VPt2S2Se4 (P3m1)

The starting structure is that of PtSe2 (P-3m1), with 1/3 of the Se replaced by S and 1/3 of the Pt replaced by V in one ordered arrangement.

How was it computed?
r2SCAN+D3(BJ): meta-GGA DFT (VASP), gave the structure
rev-vdW-DF2: plane-wave DFT (VASP), relaxed for itself

Computing times, on virtual CPUs of a shared Intel Xeon server
Method | k-points | One run
r2SCAN+D3(BJ) (VASP) | 10×10×2 | not given
r2SCAN+D3(BJ) (GPAW) | 10×10×2 | 2.6 min on 8 CPUs
rev-vdW-DF2 (VASP) | 10×10×2 | not given
r2SCAN-L (VASP) | 10×10×2 | not given
HSE06+D3(BJ) (VASP) | 6×6×1 | not given
One run is the wall time to compute the 9-atom cell from scratch, at fixed geometry with those k-points, plus any analysis of its bands, orbitals and charges, which differs between methods.

A machine-learned potential finds that this structure, once disturbed, distorts and gains at least 5 meV per atom. r2SCAN+D3(BJ) tends to overstate a metal's moments. The formation energy's elemental references include the S8 molecule. The density of states is a broadened average over interpolated bands, and can be 20% or more from the value at the Fermi level itself. The spins were started parallel.

Where are the atoms?
The crystal is trigonal (P3m1). Its primitive cell in JSON:
{"lattice_angstrom": [[3.5921, 0.0, 0.0], [-1.7961, 3.1109, 0.0], [0.0, 0.0, 16.0952]], "species": ["S", "S", "V", "Se", "Se", "Se", "Se", "Pt", "Pt"], "fractional": [[0.6667, 0.3333, 0.5919], [0.3333, 0.6667, 0.7413], [0.0, 0.0, 0.9948], [0.6667, 0.3333, 0.2533], [0.3333, 0.6667, 0.0846], [0.3333, 0.6667, 0.4236], [0.6667, 0.3333, 0.9055], [0.0, 0.0, 0.3384], [0.0, 0.0, 0.6665]]}

What does the calculation predict?
Property | Method and value
Formation energy (eV/atom) | r2SCAN+D3(BJ) gives −0.573, rev-vdW-DF2 gives −0.487
Spin moment per atom (μB) | r2SCAN+D3(BJ) gives 0.13, rev-vdW-DF2 gives 0.13
Volume per atom (Å³) | r2SCAN+D3(BJ) gives 19.98, rev-vdW-DF2 gives 19.86
Density of states within 0.4 eV of E_F (states/eV per atom) | r2SCAN+D3(BJ) gives 0.33, rev-vdW-DF2 gives 0.39

It has no band gap in r2SCAN+D3(BJ), and the states at the Fermi level are mainly V d.